Computed properties of NbMoIr4Al2 (P4/mmm)

This crystal was modelled from NbMoRu4Al2 (P4/mmm; itself made from NbRu2Al by substitution) by replacing Ru by Ir.

How was it computed?
Structure relaxed by PBEsol in the program GPAW. Relaxed separately: the machine-learned potential PET-OMat-S and SCAN (VASP).

Computing times, on virtual CPUs of a shared server
Method | k-points | One run
PBEsol (GPAW) | 9×9×6 | 2.2 min on 8 CPUs
SCAN (VASP) | 9×9×6 | not given
PET-OMat-S | n/a | under 1 s on 1 CPU
One run is the wall time to compute the 8-atom cell from scratch, at fixed geometry with those k-points, plus any analysis of its bands, orbitals and charges, which differs between methods.

The cell's proportions changed by 29% as it relaxed. The density of states is a broadened average over interpolated bands, and can be 20% or more from the value at the Fermi level itself. The spins were started parallel, and another order may lie lower.

Where are the atoms?
The crystal is tetragonal, P4/mmm (No. 123), with a = 3.992 Å, c = 7.312 Å. Its sites are Al 1a (0, 0, 0), 1d (1/2, 1/2, 1/2); Nb 1b (0, 0, 1/2); Mo 1c (1/2, 1/2, 0); Ir 4i (0, 1/2, 0.247).

What does the calculation predict?
Property | Method and value
Formation energy (eV/atom) | PBEsol gives −0.530, PET-OMat-S gives −0.545
Spin moment per atom (μB) | PBEsol gives 0.09, SCAN gives 0.15
Volume per atom (Å³) | PBEsol gives 14.56, PET-OMat-S gives 15.01, SCAN gives 14.43
Bulk modulus (GPa) | PET-OMat-S gives 241
Density of states at E_F (states/eV per atom) | PBEsol gives 0.66, SCAN gives 0.42

It has no band gap in PBEsol, and the states at the Fermi level are mainly Mo d and Ir d.

What is known of its stability?
At 0 K, PET-OMat-S finds no imaginary vibration in a supercell of 32 atoms.